Relaxed structures: ScAl2Si2

In ScAl2Si2, every Sc atom was replaced by Mg, Ti or Zr. Each began in the structure of ScAl2Si2, and the atoms and the lattice relaxed within its symmetry.

ScAl2Si2 (P-3m1), relaxed in LAK (VASP):
{"group": "P-3m1", "cell": {"a": 4.125, "c": 6.304}, "sites": [["Al", "2d", "1/3", "2/3", 0.3503], ["Sc", "1a", 0, 0, 0], ["Si", "2d", "1/3", "2/3", 0.7511]]}

MgAl2Si2 (P-3m1), relaxed in r2SCAN (our DFT code):
{"group": "P-3m1", "cell": {"a": 4.064, "c": 6.67}, "sites": [["Al", "2d", "1/3", "2/3", 0.3665], ["Mg", "1a", 0, 0, 0], ["Si", "2d", "1/3", "2/3", 0.7544]]}

MgAl2Si2 (P-3m1), relaxed in LDA (VASP):
{"group": "P-3m1", "cell": {"a": 4.034, "c": 6.554}, "sites": [["Al", "2d", "1/3", "2/3", 0.3662], ["Mg", "1a", 0, 0, 0], ["Si", "2d", "1/3", "2/3", 0.7601]]}

MgAl2Si2 (P-3m1), relaxed in LAK (VASP):
{"group": "P-3m1", "cell": {"a": 4.064, "c": 6.662}, "sites": [["Al", "2d", "1/3", "2/3", 0.3659], ["Mg", "1a", 0, 0, 0], ["Si", "2d", "1/3", "2/3", 0.7529]]}

TiAl2Si2 (P-3m1), unstable to distortion according to a learned potential, relaxed in PBEsol (our DFT code):
{"group": "P-3m1", "cell": {"a": 4.065, "c": 5.812}, "sites": [["Al", "2d", "1/3", "2/3", 0.3394], ["Si", "2d", "1/3", "2/3", 0.7755], ["Ti", "1a", 0, 0, 0]]}

TiAl2Si2 (P-3m1), unstable to distortion according to a learned potential, relaxed in LDA (VASP):
{"group": "P-3m1", "cell": {"a": 4.035, "c": 5.789}, "sites": [["Al", "2d", "1/3", "2/3", 0.3397], ["Si", "2d", "1/3", "2/3", 0.7758], ["Ti", "1a", 0, 0, 0]]}

TiAl2Si2 (P-3m1), unstable to distortion according to a learned potential, relaxed in r2SCAN-L (VASP):
{"group": "P-3m1", "cell": {"a": 4.066, "c": 5.876}, "sites": [["Al", "2d", "1/3", "2/3", 0.3381], ["Si", "2d", "1/3", "2/3", 0.7666], ["Ti", "1a", 0, 0, 0]]}

TiAl2Si2 (P-3m1), unstable to distortion according to a learned potential, relaxed in LAK (VASP):
{"group": "P-3m1", "cell": {"a": 4.088, "c": 5.875}, "sites": [["Al", "2d", "1/3", "2/3", 0.3342], ["Si", "2d", "1/3", "2/3", 0.764], ["Ti", "1a", 0, 0, 0]]}

ZrAl2Si2 (P-3m1), unstable to distortion according to a learned potential, relaxed in PBEsol (our DFT code):
{"group": "P-3m1", "cell": {"a": 4.133, "c": 6.035}, "sites": [["Al", "2d", "1/3", "2/3", 0.3393], ["Si", "2d", "1/3", "2/3", 0.7554], ["Zr", "1a", 0, 0, 0]]}

ZrAl2Si2 (P-3m1), unstable to distortion according to a learned potential, relaxed in LDA (VASP):
{"group": "P-3m1", "cell": {"a": 4.11, "c": 6.011}, "sites": [["Al", "2d", "1/3", "2/3", 0.3393], ["Si", "2d", "1/3", "2/3", 0.7552], ["Zr", "1a", 0, 0, 0]]}

ZrAl2Si2 (P-3m1), unstable to distortion according to a learned potential, relaxed in r2SCAN-L (VASP):
{"group": "P-3m1", "cell": {"a": 4.132, "c": 6.098}, "sites": [["Al", "2d", "1/3", "2/3", 0.339], ["Si", "2d", "1/3", "2/3", 0.7491], ["Zr", "1a", 0, 0, 0]]}

ZrAl2Si2 (P-3m1), unstable to distortion according to a learned potential, relaxed in LAK (VASP):
{"group": "P-3m1", "cell": {"a": 4.144, "c": 6.165}, "sites": [["Al", "2d", "1/3", "2/3", 0.3392], ["Si", "2d", "1/3", "2/3", 0.7466], ["Zr", "1a", 0, 0, 0]]}

TiAl2Si2 (P-3m1), held on the lattice of ScAl2Si2, relaxed in r2SCAN (our DFT code):
{"group": "P-3m1", "cell": {"a": 4.118, "c": 6.281}, "sites": [["Al", "2d", "1/3", "2/3", 0.3449], ["Si", "2d", "1/3", "2/3", 0.765], ["Ti", "1a", 0, 0, 0]]}

TiAl2Si2 (P-3m1), held on the lattice of ScAl2Si2, relaxed in PBEsol (our DFT code):
{"group": "P-3m1", "cell": {"a": 4.117, "c": 6.169}, "sites": [["Al", "2d", "1/3", "2/3", 0.3443], ["Si", "2d", "1/3", "2/3", 0.7719], ["Ti", "1a", 0, 0, 0]]}

TiAl2Si2 (P-3m1), held on the lattice of ScAl2Si2, relaxed in LDA (VASP):
{"group": "P-3m1", "cell": {"a": 4.089, "c": 6.131}, "sites": [["Al", "2d", "1/3", "2/3", 0.344], ["Si", "2d", "1/3", "2/3", 0.7724], ["Ti", "1a", 0, 0, 0]]}

TiAl2Si2 (P-3m1), held on the lattice of ScAl2Si2, relaxed in r2SCAN-L (VASP):
{"group": "P-3m1", "cell": {"a": 4.108, "c": 6.249}, "sites": [["Al", "2d", "1/3", "2/3", 0.3457], ["Si", "2d", "1/3", "2/3", 0.7635], ["Ti", "1a", 0, 0, 0]]}

TiAl2Si2 (P-3m1), held on the lattice of ScAl2Si2, relaxed in LAK (VASP):
{"group": "P-3m1", "cell": {"a": 4.125, "c": 6.304}, "sites": [["Al", "2d", "1/3", "2/3", 0.343], ["Si", "2d", "1/3", "2/3", 0.7606], ["Ti", "1a", 0, 0, 0]]}
